Computed properties of HfTaNbN3 (I4mm)

HfTaNbN3 was modelled from HfTiNbN3 (I4mm; itself made from HfN by substitution) by replacing Ti by Ta.

Method
The geometry is from PBE (VASP, 520 eV cutoff) under symmetry constraints. Values from the machine-learned potential PET-OMat-S follow a separate relaxation.

Computing times, on virtual CPUs of a shared server
Method | k-points | One run
PBE (VASP) | 13×13×13 | 2.3 min on 2 CPUs
LAK (VASP) | 13×13×13 | 6.6 min on 2 CPUs
PET-OMat-S | n/a | under 1 s on 1 CPU
One run is the wall time to compute the 6-atom cell from scratch, at fixed geometry with those k-points, plus any analysis of its bands, orbitals and charges, which differs between methods.

A machine-learned potential finds that this structure, once disturbed, distorts and gains at least 23 meV per atom. The plasma energy is the unscreened one, from the bands' slopes on the Fermi surface, which was sampled on a fine grid of its own, and not on the k-mesh. It is not the plasmon's energy, which is shifted by transitions between bands. Among metals that have been measured, Drude fits to optical data mostly come within 10% of such values for simple and noble metals. They are up to about 40% lower for transition metals and their compounds, and lower still for strongly correlated ones. The mean over directions is a root mean square, and can be far from the value in any one direction: here the values in the basal plane and along c differ by a factor of up to 2.5. Spin-orbit coupling can matter with Hf and Ta: in tests on metals with 5d elements, it lowered the plasma energy by 5% typically and 17% at most. The product ρλ of resistivity and mean free path follows from the Fermi surface alone, which was sampled on a fine grid of its own, and not on the k-mesh. It assumes one mean free path λ for all electrons, and gives neither ρ nor λ by itself. The smaller it is, the less resistivity a thin film's or wire's surfaces add. As a guide to real films it is rough: among metals that have been measured, fits to resistivity against thickness match it for some, and are larger for most, at times tenfold. The mean over directions is a harmonic one, and can be far from the value in any one direction: here the values in the basal plane and along c differ by a factor of up to 4.1. Spin-orbit coupling can matter with Hf and Ta: in tests on W and Pt, it raised ρλ by 10 to 25%.

Structure
The crystal is tetragonal (I4mm). Its primitive cell in extended XYZ format, in Å:
6
Lattice="0 -3.1484 0 -3.1484 0 0 1.5742 -1.5742 -6.7484" pbc="T T T"
N 0 -3.148 -2.2
N -1.574 -1.574 -4.583
N 0 -3.148 -6.717
Ta 0 -3.148 -4.349
Nb -1.574 -1.574 -2.356
Hf 0 -3.148 -0.041

Properties
Property | PBE | PET-OMat-S
Formation energy (eV/atom) | −1.226 | −1.260
Volume per atom (Å³) | 11.15 | 11.25
Drude plasma energy (mean over directions), in eV | 8.15 | n/a
Resistivity times mean free path, ρλ (mean over directions), in 10⁻¹⁶ Ω m² | 6.66 | n/a

It has no band gap in PBE, and the states at the Fermi level are mainly Nb d and Ta d.

Stability
At 0 K, PET-OMat-S finds almost no stiffness against one strain.